Relaxed structures: Ba3Ga3Si2NbO14

The amount of H in Ba3Ga3Si2NbO14 was varied, by putting it in place of one O atom (site 1 of 3) in cells of 69, 46 and 23 atoms. In each cell the atoms and the lattice relaxed.

Ba3Ga3Si2NbO14 (P321), relaxed in vdW-DF3-opt2 (Quantum ESPRESSO):
{"group": "P321", "cell": {"a": 8.548, "c": 5.219}, "sites": [["Ba", "3e", 0, 0.4314, 0], ["Ga", "3f", 0, 0.7454, 0.5], ["Nb", "1a", 0, 0, 0], ["O", "2d", "1/3", "2/3", 0.7865], ["O", "6g", 0.1052, 0.2177, 0.7743], ["O", "6g", 0.1763, 0.7029, 0.3494], ["Si", "2d", "1/3", "2/3", 0.4786]]}

Ba3Ga3Si2NbO14 (P321), relaxed in r2SCAN+D3(BJ) (our DFT code):
{"group": "P321", "cell": {"a": 8.503, "c": 5.187}, "sites": [["Ba", "3e", 0, 0.4316, 0], ["Ga", "3f", 0, 0.7446, 0.5], ["Nb", "1a", 0, 0, 0], ["O", "2d", "1/3", "2/3", 0.787], ["O", "6g", 0.1063, 0.2176, 0.7734], ["O", "6g", 0.1761, 0.7021, 0.3536], ["Si", "2d", "1/3", "2/3", 0.4798]]}

Ba3Ga3Si2NbO14 (P321), relaxed in HSE06 (our DFT code):
{"group": "P321", "cell": {"a": 8.55, "c": 5.192}, "sites": [["Ba", "3e", 0, 0.4281, 0], ["Ga", "3f", 0, 0.7432, 0.5], ["Nb", "1a", 0, 0, 0], ["O", "2d", "1/3", "2/3", 0.7871], ["O", "6g", 0.1074, 0.2156, 0.7742], ["O", "6g", 0.1746, 0.6987, 0.3554], ["Si", "2d", "1/3", "2/3", 0.4803]]}

H substituting for O (site 1 of 3) in Ba3Ga3Si2NbO14 (P321), 2.38% H, relaxed in r2SCAN (our DFT code):
{"group": "R3", "cell": {"a": 14.775, "c": 15.674}, "sites": [["Ba", "9b", 0.1821, 0.4682, 0.0027], ["Ba", "9b", 0.1887, 0.0462, 0.6665], ["Ba", "9b", 0.1901, 0.4744, 0.6647], ["Ga", "9b", 0.0808, 0.5796, 0.8364], ["Ga", "9b", 0.0828, 0.835, 0.4986], ["Ga", "9b", 0.0844, 0.5813, 0.4995], ["H", "3a", 0, 0, 0.2533], ["Nb", "9b", 0.0003, 0.6677, 0.3331], ["O", "3a", 0, 0, 0.5924], ["O", "3a", 0, 0, 0.9299], ["O", "9b", 0, 0.7747, 0.9241], ["O", "9b", 0.0002, 0.3323, 0.0722], ["O", "9b", 0.0379, 0.4478, 0.8841], ["O", "9b", 0.0412, 0.9247, 0.4483], ["O", "9b", 0.0417, 0.4494, 0.5488], ["O", "9b", 0.0418, 0.452, 0.2143], ["O", "9b", 0.0421, 0.9255, 0.7859], ["O", "9b", 0.0508, 0.9317, 0.1237], ["O", "9b", 0.1093, 0.7755, 0.7411], ["O", "9b", 0.1098, 0.776, 0.076], ["O", "9b", 0.11, 0.6723, 0.2545], ["O", "9b", 0.1106, 0.7757, 0.4079], ["O", "9b", 0.1148, 0.669, 0.9264], ["Si", "3a", 0, 0, 0.1565], ["Si", "3a", 0, 0, 0.4906], ["Si", "3a", 0, 0, 0.8279], ["Si", "9b", 0.0005, 0.3347, 0.1741]]}

H substituting for O (site 1 of 3) in Ba3Ga3Si2NbO14 (P321), 2.38% H, relaxed in PBEsol (our DFT code):
{"group": "R3", "cell": {"a": 14.713, "c": 15.624}, "sites": [["Ba", "9b", 0.1819, 0.4674, 0.003], ["Ba", "9b", 0.189, 0.0468, 0.6663], ["Ba", "9b", 0.1903, 0.4743, 0.6648], ["Ga", "9b", 0.0802, 0.5802, 0.8367], ["Ga", "9b", 0.0823, 0.834, 0.4985], ["Ga", "9b", 0.084, 0.5818, 0.4995], ["H", "3a", 0, 0, 0.254], ["Nb", "9b", 0.0001, 0.6676, 0.3331], ["O", "3a", 0, 0, 0.5924], ["O", "3a", 0, 0, 0.9298], ["O", "9b", 0.0001, 0.3322, 0.0721], ["O", "9b", 0.0384, 0.4484, 0.8861], ["O", "9b", 0.0418, 0.9246, 0.4464], ["O", "9b", 0.0422, 0.4502, 0.5507], ["O", "9b", 0.0423, 0.4527, 0.2161], ["O", "9b", 0.0427, 0.9254, 0.7838], ["O", "9b", 0.0516, 0.9315, 0.1221], ["O", "9b", 0.1094, 0.669, 0.5907], ["O", "9b", 0.1105, 0.7744, 0.741], ["O", "9b", 0.1109, 0.7749, 0.076], ["O", "9b", 0.111, 0.6747, 0.2543], ["O", "9b", 0.1118, 0.7745, 0.4078], ["O", "9b", 0.1162, 0.6716, 0.9266], ["Si", "3a", 0, 0, 0.1559], ["Si", "3a", 0, 0, 0.4898], ["Si", "3a", 0, 0, 0.8269], ["Si", "9b", 0.0004, 0.3347, 0.1749]]}

H substituting for O (site 1 of 3) in Ba3Ga3Si2NbO14 (P321), 2.38% H, relaxed in r2SCAN+D3(BJ) (our DFT code):
{"group": "R3", "cell": {"a": 14.711, "c": 15.639}, "sites": [["Ba", "9b", 0.1819, 0.4693, 0.3358], ["Ba", "9b", 0.1884, 0.0455, 0.9999], ["Ba", "9b", 0.1896, 0.475, 0.9983], ["Ga", "9b", 0.0801, 0.5796, 0.1698], ["Ga", "9b", 0.0823, 0.8343, 0.832], ["Ga", "9b", 0.0841, 0.5815, 0.8328], ["H", "3a", 0, 0, 0.5871], ["Nb", "9b", 0.0013, 0.6668, 0.3331], ["O", "3a", 0, 0, 0.2631], ["O", "3a", 0, 0, 0.9257], ["O", "9b", 0.0002, 0.3326, 0.4056], ["O", "9b", 0.0371, 0.4476, 0.2178], ["O", "9b", 0.0404, 0.9238, 0.7813], ["O", "9b", 0.0414, 0.4524, 0.548], ["O", "9b", 0.0414, 0.4496, 0.8824], ["O", "9b", 0.0414, 0.9247, 0.1188], ["O", "9b", 0.0512, 0.9317, 0.4572], ["O", "9b", 0.1088, 0.6676, 0.924], ["O", "9b", 0.11, 0.775, 0.0746], ["O", "9b", 0.1106, 0.6739, 0.5873], ["O", "9b", 0.1109, 0.7763, 0.4091], ["O", "9b", 0.1111, 0.7754, 0.7413], ["O", "9b", 0.1159, 0.6699, 0.2597], ["Si", "3a", 0, 0, 0.1609], ["Si", "3a", 0, 0, 0.4902], ["Si", "3a", 0, 0, 0.8238], ["Si", "9b", 0.0005, 0.335, 0.5076]]}

H substituting for O (site 1 of 3) in Ba3Ga3Si2NbO14 (P321), 2.38% H, relaxed in HSE06 (our DFT code):
{"group": "R3", "cell": {"a": 14.804, "c": 15.645}, "sites": [["Ba", "9b", 0.1823, 0.4659, 0.3364], ["Ba", "9b", 0.1895, 0.0479, 0.9997], ["Ba", "9b", 0.1909, 0.4735, 0.9979], ["Ga", "9b", 0.0814, 0.5797, 0.1697], ["Ga", "9b", 0.0832, 0.8357, 0.8319], ["Ga", "9b", 0.0847, 0.5811, 0.8329], ["H", "3a", 0, 0, 0.5865], ["Nb", "9b", 0.0004, 0.6676, 0.6664], ["O", "3a", 0, 0, 0.2633], ["O", "3a", 0, 0, 0.9256], ["O", "9b", 0, 0.5582, 0.741], ["O", "9b", 0.0002, 0.5581, 0.0759], ["O", "9b", 0.0002, 0.3321, 0.4056], ["O", "9b", 0.0003, 0.7742, 0.2576], ["O", "9b", 0.0393, 0.448, 0.2173], ["O", "9b", 0.0426, 0.4494, 0.8821], ["O", "9b", 0.0428, 0.9262, 0.7816], ["O", "9b", 0.0428, 0.4518, 0.5474], ["O", "9b", 0.0436, 0.9269, 0.1195], ["O", "9b", 0.0513, 0.9324, 0.457], ["O", "9b", 0.1091, 0.6713, 0.5882], ["O", "9b", 0.1096, 0.775, 0.7411], ["O", "9b", 0.1135, 0.6687, 0.2599], ["Si", "3a", 0, 0, 0.1612], ["Si", "3a", 0, 0, 0.4896], ["Si", "3a", 0, 0, 0.8236], ["Si", "9b", 0.0004, 0.3345, 0.5075]]}

H substituting for O (site 1 of 3) in Ba3Ga3Si2NbO14 (P321), 3.57% H, relaxed in r2SCAN (our DFT code):
{"group": "P3", "cell": {"a": 8.525, "c": 10.479}, "sites": [["Ba", "3d", 0.431, 0.0036, 0.9974], ["Ba", "3d", 0.4333, 0.0122, 0.5034], ["Ga", "3d", 0.0027, 0.7483, 0.7491], ["Ga", "3d", 0.253, 0.2459, 0.2525], ["H", "1b", "1/3", "2/3", 0.3799], ["Nb", "1a", 0, 0, 0.5004], ["Nb", "1a", 0, 0, 0.9987], ["O", "1b", "1/3", "2/3", 0.8898], ["O", "1c", "2/3", "1/3", 0.1104], ["O", "1c", "2/3", "1/3", 0.607], ["O", "3d", 0.1048, 0.2212, 0.3861], ["O", "3d", 0.1061, 0.2197, 0.8858], ["O", "3d", 0.1628, 0.6836, 0.1864], ["O", "3d", 0.1757, 0.7004, 0.6732], ["O", "3d", 0.2197, 0.1075, 0.1122], ["O", "3d", 0.2198, 0.1079, 0.6129], ["O", "3d", 0.4732, 0.2927, 0.3268], ["O", "3d", 0.4757, 0.3034, 0.8204], ["Si", "1b", "1/3", "2/3", 0.2349], ["Si", "1b", "1/3", "2/3", 0.7374], ["Si", "1c", "2/3", "1/3", 0.2625], ["Si", "1c", "2/3", "1/3", 0.7601]]}

H substituting for O (site 1 of 3) in Ba3Ga3Si2NbO14 (P321), 3.57% H, relaxed in PBEsol (our DFT code):
{"group": "P3", "cell": {"a": 8.487, "c": 10.453}, "sites": [["Ba", "3d", 0.4306, 0.0038, 0.9973], ["Ba", "3d", 0.433, 0.013, 0.5035], ["Ga", "3d", 0.0029, 0.75, 0.7492], ["Ga", "3d", 0.2512, 0.2439, 0.2525], ["H", "1b", "1/3", "2/3", 0.3806], ["Nb", "1a", 0, 0, 0.5001], ["Nb", "1a", 0, 0, 0.9987], ["O", "1b", "1/3", "2/3", 0.8897], ["O", "1c", "2/3", "1/3", 0.1103], ["O", "1c", "2/3", "1/3", 0.6071], ["O", "3d", 0.1009, 0.2209, 0.386], ["O", "3d", 0.1023, 0.2196, 0.8858], ["O", "3d", 0.1611, 0.683, 0.1839], ["O", "3d", 0.1741, 0.6996, 0.6703], ["O", "3d", 0.2196, 0.1046, 0.6127], ["O", "3d", 0.2196, 0.1037, 0.1121], ["O", "3d", 0.4722, 0.2929, 0.3297], ["O", "3d", 0.4745, 0.303, 0.8232], ["Si", "1b", "1/3", "2/3", 0.2337], ["Si", "1b", "1/3", "2/3", 0.7361], ["Si", "1c", "2/3", "1/3", 0.2636], ["Si", "1c", "2/3", "1/3", 0.7614]]}

H substituting for O (site 1 of 3) in Ba3Ga3Si2NbO14 (P321), 3.57% H, relaxed in vdW-DF3-opt2 (Quantum ESPRESSO):
{"group": "P3", "cell": {"a": 8.531, "c": 10.535}, "sites": [["Ba", "3d", 0.4332, 0.0035, 0.9974], ["Ba", "3d", 0.4354, 0.0115, 0.5032], ["Ga", "3d", 0.0029, 0.7509, 0.749], ["Ga", "3d", 0.2508, 0.2428, 0.2526], ["H", "1b", "1/3", "2/3", 0.3806], ["Nb", "1a", 0, 0, 0.5002], ["Nb", "1a", 0, 0, 0.9987], ["O", "1b", "1/3", "2/3", 0.8892], ["O", "1c", "2/3", "1/3", 0.1109], ["O", "1c", "2/3", "1/3", 0.6073], ["O", "3d", 0.1018, 0.2212, 0.3864], ["O", "3d", 0.1034, 0.2199, 0.8863], ["O", "3d", 0.1614, 0.6828, 0.1851], ["O", "3d", 0.1765, 0.7028, 0.6706], ["O", "3d", 0.2198, 0.1054, 0.6119], ["O", "3d", 0.22, 0.1049, 0.1113], ["O", "3d", 0.4716, 0.2899, 0.3294], ["O", "3d", 0.4742, 0.3016, 0.8225], ["Si", "1b", "1/3", "2/3", 0.235], ["Si", "1b", "1/3", "2/3", 0.7363], ["Si", "1c", "2/3", "1/3", 0.2634], ["Si", "1c", "2/3", "1/3", 0.7607]]}

H substituting for O (site 1 of 3) in Ba3Ga3Si2NbO14 (P321), 3.57% H, relaxed in r2SCAN+D3(BJ) (our DFT code):
{"group": "P3", "cell": {"a": 8.491, "c": 10.451}, "sites": [["Ba", "3d", 0.4322, 0.0033, 0.9977], ["Ba", "3d", 0.4343, 0.0116, 0.5036], ["Ga", "3d", 0.0029, 0.7491, 0.7491], ["Ga", "3d", 0.2522, 0.2449, 0.2527], ["H", "1b", "1/3", "2/3", 0.3803], ["Nb", "1a", 0, 0, 0.5003], ["Nb", "1a", 0, 0, 0.9988], ["O", "1b", "1/3", "2/3", 0.8897], ["O", "1c", "2/3", "1/3", 0.1106], ["O", "1c", "2/3", "1/3", 0.6069], ["O", "3d", 0.1028, 0.2214, 0.3854], ["O", "3d", 0.1049, 0.2201, 0.8855], ["O", "3d", 0.1629, 0.6844, 0.1863], ["O", "3d", 0.1766, 0.7022, 0.6725], ["O", "3d", 0.2202, 0.1065, 0.1123], ["O", "3d", 0.2203, 0.1072, 0.6128], ["O", "3d", 0.4724, 0.2915, 0.3275], ["O", "3d", 0.4751, 0.3031, 0.8207], ["Si", "1b", "1/3", "2/3", 0.2351], ["Si", "1b", "1/3", "2/3", 0.737], ["Si", "1c", "2/3", "1/3", 0.2631], ["Si", "1c", "2/3", "1/3", 0.7602]]}

H substituting for O (site 1 of 3) in Ba3Ga3Si2NbO14 (P321), 3.57% H, relaxed in HSE06 (our DFT code):
{"group": "P3", "cell": {"a": 8.547, "c": 10.451}, "sites": [["Ba", "3d", 0.4281, 0.0039, 0.9974], ["Ba", "3d", 0.4302, 0.0139, 0.504], ["Ga", "3d", 0.003, 0.7471, 0.7492], ["Ga", "3d", 0.254, 0.2474, 0.2525], ["H", "1b", "1/3", "2/3", 0.3799], ["Nb", "1a", 0, 0, 0.5002], ["Nb", "1a", 0, 0, 0.9989], ["O", "1b", "1/3", "2/3", 0.8897], ["O", "1c", "2/3", "1/3", 0.1103], ["O", "1c", "2/3", "1/3", 0.6072], ["O", "3d", 0.1043, 0.2196, 0.3861], ["O", "3d", 0.1062, 0.2182, 0.886], ["O", "3d", 0.1624, 0.6821, 0.1863], ["O", "3d", 0.1743, 0.6976, 0.6732], ["O", "3d", 0.2181, 0.1078, 0.112], ["O", "3d", 0.2184, 0.1085, 0.6127], ["O", "3d", 0.4743, 0.2949, 0.3266], ["O", "3d", 0.4769, 0.3057, 0.8204], ["Si", "1b", "1/3", "2/3", 0.2345], ["Si", "1b", "1/3", "2/3", 0.737], ["Si", "1c", "2/3", "1/3", 0.2626], ["Si", "1c", "2/3", "1/3", 0.7605]]}

H substituting for O (site 1 of 3) in Ba3Ga3Si2NbO14 (P321), 7.14% H, spin-polarized, relaxed in r2SCAN (our DFT code):
{"group": "P3", "cell": {"a": 8.556, "c": 5.259}, "sites": [["Ba", "3d", 0.4293, 0.4126, 0.9945], ["Ga", "3d", 0.2522, 0.0031, 0.4959], ["H", "1b", "1/3", "2/3", 0.2542], ["Nb", "1a", 0, 0, 0.0002], ["O", "1c", "2/3", "1/3", 0.7776], ["O", "3d", 0.1046, 0.8805, 0.2324], ["O", "3d", 0.1664, 0.4786, 0.6439], ["O", "3d", 0.2214, 0.1141, 0.7682], ["O", "3d", 0.4764, 0.1743, 0.3492], ["Si", "1b", "1/3", "2/3", 0.543], ["Si", "1c", "2/3", "1/3", 0.4727]]}

H substituting for O (site 1 of 3) in Ba3Ga3Si2NbO14 (P321), 7.14% H, spin-polarized, relaxed in PBEsol (our DFT code):
{"group": "P3", "cell": {"a": 8.509, "c": 5.264}, "sites": [["Ba", "3d", 0.097, 0.7462, 0.9948], ["Ga", "3d", 0.4209, 0.0844, 0.4957], ["H", "1a", 0, 0, 0.2539], ["Nb", "1c", "2/3", "1/3", 0.0003], ["O", "1b", "1/3", "2/3", 0.777], ["O", "3d", 0.1414, 0.507, 0.3444], ["O", "3d", 0.1893, 0.0198, 0.6483], ["O", "3d", 0.4439, 0.2327, 0.2297], ["O", "3d", 0.5503, 0.4373, 0.7714], ["Si", "1a", 0, 0, 0.5456], ["Si", "1b", "1/3", "2/3", 0.4706]]}

H substituting for O (site 1 of 3) in Ba3Ga3Si2NbO14 (P321), 7.14% H, spin-polarized, relaxed in r2SCAN+D3(BJ) (our DFT code):
{"group": "P3", "cell": {"a": 8.517, "c": 5.247}, "sites": [["Ba", "3d", 0.4306, 0.415, 0.9951], ["Ga", "3d", 0.2514, 0.0034, 0.496], ["H", "1b", "1/3", "2/3", 0.2534], ["Nb", "1a", 0, 0, 0.0003], ["O", "1c", "2/3", "1/3", 0.7776], ["O", "3d", 0.1035, 0.8789, 0.233], ["O", "3d", 0.1663, 0.4779, 0.6442], ["O", "3d", 0.2219, 0.116, 0.7681], ["O", "3d", 0.4755, 0.1747, 0.3481], ["Si", "1b", "1/3", "2/3", 0.5426], ["Si", "1c", "2/3", "1/3", 0.4724]]}
